Relaxed structures: SnGe3SSe3

A uniaxial stress strained SnGe3SSe3 along [010]. Positive strain is tensile. Indices refer to the conventional cell of the ordered crystal (Pm). The atoms and the rest of the lattice relaxed, so that the only stress is the imposed one.

SnGe3SSe3 (Pm), +1.2% uniaxial strain along [010], relaxed in rev-vdW-DF2 (VASP):
{"group": "Pm", "cell": {"a": 4.379, "b": 3.952, "c": 11.054, "beta": 90.04}, "sites": [["Ge", "1a", 0.602, 0, 0.6383], ["Ge", "1a", 0.8868, 0, 0.1139], ["Ge", "1b", 0.1432, 0.5, 0.8815], ["S", "1a", 0.4969, 0, 0.852], ["Se", "1a", 0.9716, 0, 0.3441], ["Se", "1b", 0.4962, 0.5, 0.1331], ["Se", "1b", 0.994, 0.5, 0.6508], ["Sn", "1b", 0.4093, 0.5, 0.3864]]}

SnGe3SSe3 (Pm), +2.4% uniaxial strain along [010], relaxed in rev-vdW-DF2 (VASP):
{"group": "Pm", "cell": {"a": 4.333, "b": 3.998, "c": 11.064, "beta": 90.09}, "sites": [["Ge", "1a", 0.5984, 0, 0.639], ["Ge", "1a", 0.8896, 0, 0.1151], ["Ge", "1b", 0.1401, 0.5, 0.8805], ["S", "1a", 0.4959, 0, 0.8523], ["Se", "1a", 0.9725, 0, 0.3448], ["Se", "1b", 0.4961, 0.5, 0.1327], ["Se", "1b", 0.9931, 0.5, 0.6502], ["Sn", "1b", 0.4144, 0.5, 0.3854]]}

SnGe3SSe3 (Pm), +3.6% uniaxial strain along [010], relaxed in rev-vdW-DF2 (VASP) (doubtful):
{"group": "Pm", "cell": {"a": 4.291, "b": 4.045, "c": 11.073, "beta": 90.16}, "sites": [["Ge", "1a", 0.5953, 0, 0.6398], ["Ge", "1a", 0.8919, 0, 0.1162], ["Ge", "1b", 0.1376, 0.5, 0.8794], ["S", "1a", 0.4952, 0, 0.8527], ["Se", "1a", 0.9732, 0, 0.3455], ["Se", "1b", 0.4959, 0.5, 0.1323], ["Se", "1b", 0.9924, 0.5, 0.6496], ["Sn", "1b", 0.4187, 0.5, 0.3845]]}

SnGe3SSe3 (Pm), +3.6% uniaxial strain along [010], other dimensions held, relaxed in rev-vdW-DF2 (VASP):
{"group": "Pm", "cell": {"a": 4.425, "b": 4.045, "c": 11.047, "beta": 90.04}, "sites": [["Ge", "1a", 0.6049, 0, 0.3613], ["Ge", "1a", 0.8867, 0, 0.8839], ["Ge", "1b", 0.1446, 0.5, 0.1202], ["S", "1a", 0.4905, 0, 0.1487], ["Se", "1a", 0.9756, 0, 0.6542], ["Se", "1b", 0.5036, 0.5, 0.8671], ["Se", "1b", 0.9888, 0.5, 0.3488], ["Sn", "1b", 0.4052, 0.5, 0.6159]]}
